Hf2Zr2Si4Se3S (I4mm)

This crystal was modelled from HfZrSi2S2 (P4mm; itself made from ZrSiS by substitution) by replacing 75% of the S by Se in an ordered pattern.

The DFT code relaxed the cell in PBE, with the DFT code's soft PAW datasets, plane waves to 420 eV, Gaussian smearing of 0.02 eV. A copy was also relaxed with the machine-learned potential PET-OMAD-S.

Computing times, on virtual CPUs of a shared Intel Xeon (Granite Rapids) server
Method | k-points | One run
PBE | 5×5×5 | 1.8 min on 1 CPU
PET-OMAD-S | n/a | under 1 s on 1 CPU
One run is the wall time to compute the 12-atom cell from scratch, at fixed geometry with those k-points, plus any analysis of its bands, orbitals and charges, which differs between methods.

The formation energy's elemental references include the S8 molecule.

The crystal is tetragonal, I4mm (No. 107), with a = 5.027 Å, c = 17.546 Å. Its sites are Si 8c (0.250, 0.250, 0.4986); Se 2a (0, 0, 0.3140), 4b (0, 1/2, 0.1864); S 2a (0, 0, 0.8232); Zr 2a (0, 0, 0.1219), 2a (0, 0, 0.6220); Hf 4b (0, 1/2, 0.3758).

Method | Formation energy (eV/atom) | Volume per atom (Å³) | Bulk modulus (GPa)
PBE | −1.068 | 18.48 | 78
PET-OMAD-S | −1.172 | 17.44 | 117

It has no band gap in PBE.

At 0 K, PBE finds no imaginary vibration at the zone centre. Its PBE energy of mixing from HfZrSi2S2 and HfZrSi2Se2 in the P4mm structure is +7 meV/atom.